Relaxed structures: BaPt3Cu2

In BaPt3Cu2, one Ba atom in 6 was replaced by Rb or La. All runs used one cell of 36 atoms, in which the atoms and the lattice relaxed.

Rb substituting for Ba in BaPt3Cu2 (P6/mmm), 1 in 6, relaxed in r2SCAN:
{"group": "R-3m", "cell": {"a": 9.559, "c": 24.544}, "sites": [["Ba", "3b", 0, 0, 0.5], ["Ba", "6c", 0, 0, 0.1645], ["Ba", "6c", 0, 0, 0.3329], ["Cu", "18f", 0, 0.329, 0], ["Cu", "18g", 0, 0.3324, 0.5], ["Pt", "18h", 0.0001, 0.5, 0.9171], ["Pt", "18h", 0.002, 0.501, 0.2498], ["Pt", "18h", 0.0021, 0.501, 0.4172], ["Rb", "3a", 0, 0, 0]]}

Rb substituting for Ba in BaPt3Cu2 (P6/mmm), 1 in 6, relaxed in PBEsol:
{"group": "R-3m", "cell": {"a": 9.459, "c": 24.469}, "sites": [["Ba", "3b", 0, 0, 0.5], ["Ba", "6c", 0, 0, 0.1647], ["Ba", "6c", 0, 0, 0.333], ["Cu", "18f", 0, 0.3295, 0], ["Cu", "18g", 0, 0.3324, 0.5], ["Pt", "18h", 0.0002, 0.5001, 0.9171], ["Pt", "18h", 0.0017, 0.5009, 0.2498], ["Pt", "18h", 0.0019, 0.501, 0.4172], ["Rb", "3a", 0, 0, 0]]}

Rb substituting for Ba in BaPt3Cu2 (P6/mmm), 1 in 6, relaxed in r2SCAN+SOC:
{"group": "R-3m", "cell": {"a": 9.543, "c": 24.562}, "sites": [["Ba", "3b", 0, 0, 0.5], ["Ba", "6c", 0, 0, 0.1645], ["Ba", "6c", 0, 0, 0.333], ["Cu", "18f", 0, 0.3293, 0], ["Cu", "18g", 0, 0.3326, 0.5], ["Pt", "18h", 0.0002, 0.5001, 0.917], ["Pt", "18h", 0.0019, 0.501, 0.2498], ["Pt", "18h", 0.0021, 0.5011, 0.4172], ["Rb", "3a", 0, 0, 0]]}

Rb substituting for Ba in BaPt3Cu2 (P6/mmm), 1 in 6, relaxed in HSE06:
{"group": "R-3m", "cell": {"a": 9.528, "c": 24.919}, "sites": [["Ba", "3b", 0, 0, 0.5], ["Ba", "6c", 0, 0, 0.1646], ["Ba", "6c", 0, 0, 0.3329], ["Cu", "18f", 0, 0.3287, 0], ["Cu", "18g", 0, 0.3323, 0.5], ["Pt", "18h", 0.0002, 0.5001, 0.9171], ["Pt", "18h", 0.0022, 0.5011, 0.2497], ["Pt", "18h", 0.0024, 0.5012, 0.4173], ["Rb", "3a", 0, 0, 0]]}

La substituting for Ba in BaPt3Cu2 (P6/mmm), 1 in 6, relaxed in r2SCAN:
{"group": "R-3m", "cell": {"a": 9.523, "c": 24.635}, "sites": [["Ba", "3b", 0, 0, 0.5], ["Ba", "6c", 0, 0, 0.1684], ["Ba", "6c", 0, 0, 0.3335], ["Cu", "18f", 0, 0.3306, 0], ["Cu", "18g", 0, 0.3335, 0.5], ["La", "3a", 0, 0, 0], ["Pt", "18h", 0.0005, 0.5002, 0.0831], ["Pt", "18h", 0.0046, 0.5023, 0.7496], ["Pt", "18h", 0.0051, 0.5026, 0.5839]]}

La substituting for Ba in BaPt3Cu2 (P6/mmm), 1 in 6, relaxed in PBEsol:
{"group": "R-3m", "cell": {"a": 9.428, "c": 24.542}, "sites": [["Ba", "3b", 0, 0, 0.5], ["Ba", "6c", 0, 0, 0.1681], ["Ba", "6c", 0, 0, 0.3336], ["Cu", "18f", 0, 0.3307, 0], ["Cu", "18g", 0, 0.3334, 0.5], ["La", "3a", 0, 0, 0], ["Pt", "18h", 0.0002, 0.5001, 0.0831], ["Pt", "18h", 0.0042, 0.5021, 0.7496], ["Pt", "18h", 0.0044, 0.5022, 0.5838]]}

La substituting for Ba in BaPt3Cu2 (P6/mmm), 1 in 6, relaxed in r2SCAN+SOC:
{"group": "R-3m", "cell": {"a": 9.512, "c": 24.628}, "sites": [["Ba", "3b", 0, 0, 0.5], ["Ba", "6c", 0, 0, 0.1684], ["Ba", "6c", 0, 0, 0.3336], ["Cu", "18f", 0, 0.3308, 0], ["Cu", "18g", 0, 0.3335, 0.5], ["La", "3a", 0, 0, 0], ["Pt", "18h", 0.0003, 0.5002, 0.0831], ["Pt", "18h", 0.0048, 0.5024, 0.7496], ["Pt", "18h", 0.0051, 0.5026, 0.5839]]}

La substituting for Ba in BaPt3Cu2 (P6/mmm), 1 in 6, relaxed in HSE06:
{"group": "R-3m", "cell": {"a": 9.507, "c": 24.885}, "sites": [["Ba", "3b", 0, 0, 0.5], ["Ba", "6c", 0, 0, 0.1679], ["Ba", "6c", 0, 0, 0.3335], ["Cu", "18f", 0, 0.3313, 0], ["Cu", "18g", 0, 0.3336, 0.5], ["La", "3a", 0, 0, 0], ["Pt", "18h", 0.0004, 0.5002, 0.0832], ["Pt", "18h", 0.0043, 0.5022, 0.7494], ["Pt", "18h", 0.0048, 0.5024, 0.584]]}
